Relaxed structures: SrGeSO6

In SrGeSO6, every Ge atom was replaced by Si, Sn or Pb. Each began in the structure of SrGeSO6, and the atoms and the lattice relaxed within its symmetry.

SrGeSO6 (P312), relaxed in PBEsol+D3(BJ) (VASP):
{"group": "P312", "cell": {"a": 4.769, "c": 5.313}, "sites": [["Ge", "1d", "1/3", "2/3", 0.5], ["O", "6l", 0.3975, 0.0342, 0.6861], ["S", "1f", "2/3", "1/3", 0.5], ["Sr", "1a", 0, 0, 0]]}

SrGeSO6 (P312), relaxed in BEEF-vdW (VASP):
{"group": "P312", "cell": {"a": 4.829, "c": 5.446}, "sites": [["Ge", "1d", "1/3", "2/3", 0.5], ["O", "6l", 0.3987, 0.0327, 0.683], ["S", "1f", "2/3", "1/3", 0.5], ["Sr", "1a", 0, 0, 0]]}

SrGeSO6 (P312), relaxed in r2SCAN+rVV10 (our DFT code):
{"group": "P312", "cell": {"a": 4.744, "c": 5.371}, "sites": [["Ge", "1d", "1/3", "2/3", 0.5], ["O", "6l", 0.3964, 0.0314, 0.6828], ["S", "1f", "2/3", "1/3", 0.5], ["Sr", "1a", 0, 0, 0]]}

SrSiSO6 (P312), relaxed in PBEsol (our DFT code):
{"group": "P312", "cell": {"a": 4.606, "c": 5.407}, "sites": [["O", "6l", 0.3913, 0.0162, 0.6788], ["S", "1f", "2/3", "1/3", 0.5], ["Si", "1d", "1/3", "2/3", 0.5], ["Sr", "1a", 0, 0, 0]]}

SrSiSO6 (P312), relaxed in PBEsol+D3(BJ) (VASP):
{"group": "P312", "cell": {"a": 4.592, "c": 5.366}, "sites": [["O", "6l", 0.3914, 0.0163, 0.68], ["S", "1f", "2/3", "1/3", 0.5], ["Si", "1d", "1/3", "2/3", 0.5], ["Sr", "1a", 0, 0, 0]]}

SrSiSO6 (P312), relaxed in BEEF-vdW (VASP):
{"group": "P312", "cell": {"a": 4.655, "c": 5.485}, "sites": [["O", "6l", 0.3928, 0.0158, 0.6775], ["S", "1f", "2/3", "1/3", 0.5], ["Si", "1d", "1/3", "2/3", 0.5], ["Sr", "1a", 0, 0, 0]]}

SrSiSO6 (P312), relaxed in r2SCAN+rVV10 (our DFT code):
{"group": "P312", "cell": {"a": 4.59, "c": 5.412}, "sites": [["O", "6l", 0.3911, 0.016, 0.6776], ["S", "1f", "2/3", "1/3", 0.5], ["Si", "1d", "1/3", "2/3", 0.5], ["Sr", "1a", 0, 0, 0]]}

SrSnSO6 (P312), relaxed in PBEsol (our DFT code):
{"group": "P312", "cell": {"a": 5.027, "c": 5.251}, "sites": [["O", "6l", 0.4032, 0.0544, 0.6904], ["S", "1f", "2/3", "1/3", 0.5], ["Sn", "1d", "1/3", "2/3", 0.5], ["Sr", "1a", 0, 0, 0]]}

SrSnSO6 (P312), relaxed in PBEsol+D3(BJ) (VASP):
{"group": "P312", "cell": {"a": 5.017, "c": 5.191}, "sites": [["O", "6l", 0.4033, 0.0549, 0.6925], ["S", "1f", "2/3", "1/3", 0.5], ["Sn", "1d", "1/3", "2/3", 0.5], ["Sr", "1a", 0, 0, 0]]}

SrSnSO6 (P312), relaxed in BEEF-vdW (VASP):
{"group": "P312", "cell": {"a": 5.098, "c": 5.346}, "sites": [["O", "6l", 0.4047, 0.0546, 0.6888], ["S", "1f", "2/3", "1/3", 0.5], ["Sn", "1d", "1/3", "2/3", 0.5], ["Sr", "1a", 0, 0, 0]]}

SrSnSO6 (P312), relaxed in r2SCAN+rVV10 (our DFT code):
{"group": "P312", "cell": {"a": 5.012, "c": 5.249}, "sites": [["O", "6l", 0.4029, 0.0537, 0.6894], ["S", "1f", "2/3", "1/3", 0.5], ["Sn", "1d", "1/3", "2/3", 0.5], ["Sr", "1a", 0, 0, 0]]}

SrPbSO6 (P312), relaxed in PBEsol (our DFT code):
{"group": "P312", "cell": {"a": 5.184, "c": 5.171}, "sites": [["O", "6l", 0.408, 0.0679, 0.6952], ["Pb", "1d", "1/3", "2/3", 0.5], ["S", "1f", "2/3", "1/3", 0.5], ["Sr", "1a", 0, 0, 0]]}

SrPbSO6 (P312), relaxed in PBEsol+D3(BJ) (VASP):
{"group": "P312", "cell": {"a": 5.18, "c": 5.097}, "sites": [["O", "6l", 0.4083, 0.0693, 0.6982], ["Pb", "1d", "1/3", "2/3", 0.5], ["S", "1f", "2/3", "1/3", 0.5], ["Sr", "1a", 0, 0, 0]]}

SrPbSO6 (P312), relaxed in BEEF-vdW (VASP):
{"group": "P312", "cell": {"a": 5.267, "c": 5.269}, "sites": [["O", "6l", 0.4096, 0.0688, 0.6935], ["Pb", "1d", "1/3", "2/3", 0.5], ["S", "1f", "2/3", "1/3", 0.5], ["Sr", "1a", 0, 0, 0]]}

SrPbSO6 (P312), relaxed in r2SCAN+rVV10 (our DFT code):
{"group": "P312", "cell": {"a": 5.17, "c": 5.16}, "sites": [["O", "6l", 0.4077, 0.0672, 0.6943], ["Pb", "1d", "1/3", "2/3", 0.5], ["S", "1f", "2/3", "1/3", 0.5], ["Sr", "1a", 0, 0, 0]]}

SrPbSO6 (P312), held on the lattice of SrGeSO6, relaxed in r2SCAN (our DFT code):
{"group": "P312", "cell": {"a": 4.753, "c": 5.402}, "sites": [["O", "6l", 0.387, 0.066, 0.6888], ["Pb", "1d", "1/3", "2/3", 0.5], ["S", "1f", "2/3", "1/3", 0.5], ["Sr", "1a", 0, 0, 0]]}

SrPbSO6 (P312), held on the lattice of SrGeSO6, relaxed in PBEsol (our DFT code):
{"group": "P312", "cell": {"a": 4.764, "c": 5.365}, "sites": [["O", "6l", 0.3871, 0.0665, 0.6912], ["Pb", "1d", "1/3", "2/3", 0.5], ["S", "1f", "2/3", "1/3", 0.5], ["Sr", "1a", 0, 0, 0]]}

SrPbSO6 (P312), held on the lattice of SrGeSO6, relaxed in PBEsol+D3(BJ) (VASP):
{"group": "P312", "cell": {"a": 4.769, "c": 5.314}, "sites": [["O", "6l", 0.3874, 0.0695, 0.6934], ["Pb", "1d", "1/3", "2/3", 0.5], ["S", "1f", "2/3", "1/3", 0.5], ["Sr", "1a", 0, 0, 0]]}

SrPbSO6 (P312), held on the lattice of SrGeSO6, relaxed in BEEF-vdW (VASP):
{"group": "P312", "cell": {"a": 4.829, "c": 5.446}, "sites": [["O", "6l", 0.3896, 0.0667, 0.6896], ["Pb", "1d", "1/3", "2/3", 0.5], ["S", "1f", "2/3", "1/3", 0.5], ["Sr", "1a", 0, 0, 0]]}

SrPbSO6 (P312), held on the lattice of SrGeSO6, relaxed in r2SCAN+rVV10 (our DFT code):
{"group": "P312", "cell": {"a": 4.744, "c": 5.371}, "sites": [["O", "6l", 0.3866, 0.066, 0.6898], ["Pb", "1d", "1/3", "2/3", 0.5], ["S", "1f", "2/3", "1/3", 0.5], ["Sr", "1a", 0, 0, 0]]}
